Relaxed structures: InGa2PAs2

In InGa2PAs2, every P atom was replaced by N or Sb. Each began in the structure of InGa2PAs2, and the atoms and the lattice relaxed within its symmetry.

InGa2PAs2 (Cm), relaxed in LDA (GPAW):
{"group": "Cm", "cell": {"a": 13.344, "b": 4.013, "c": 5.702, "beta": 115.18}, "sites": [["As", "2a", 0.167, 0, 0.3918], ["As", "2a", 0.4919, 0, 0.7526], ["Ga", "2a", 0.3357, 0, 0.3263], ["Ga", "2a", 0.4939, 0.5, 0.9994], ["In", "2a", 0.1708, 0.5, 0.677], ["P", "2a", 0.3407, 0.5, 0.103]]}

InGa2NAs2 (Cm), relaxed in LDA (GPAW):
{"group": "Cm", "cell": {"a": 12.673, "b": 3.758, "c": 5.346, "beta": 114.13}, "sites": [["As", "2a", 0.1678, 0, 0.3846], ["As", "2a", 0.4885, 0, 0.7434], ["Ga", "2a", 0.3374, 0, 0.2801], ["Ga", "2a", 0.4751, 0.5, 0.0103], ["In", "2a", 0.1899, 0.5, 0.726], ["N", "2a", 0.3413, 0.5, 0.1056]]}
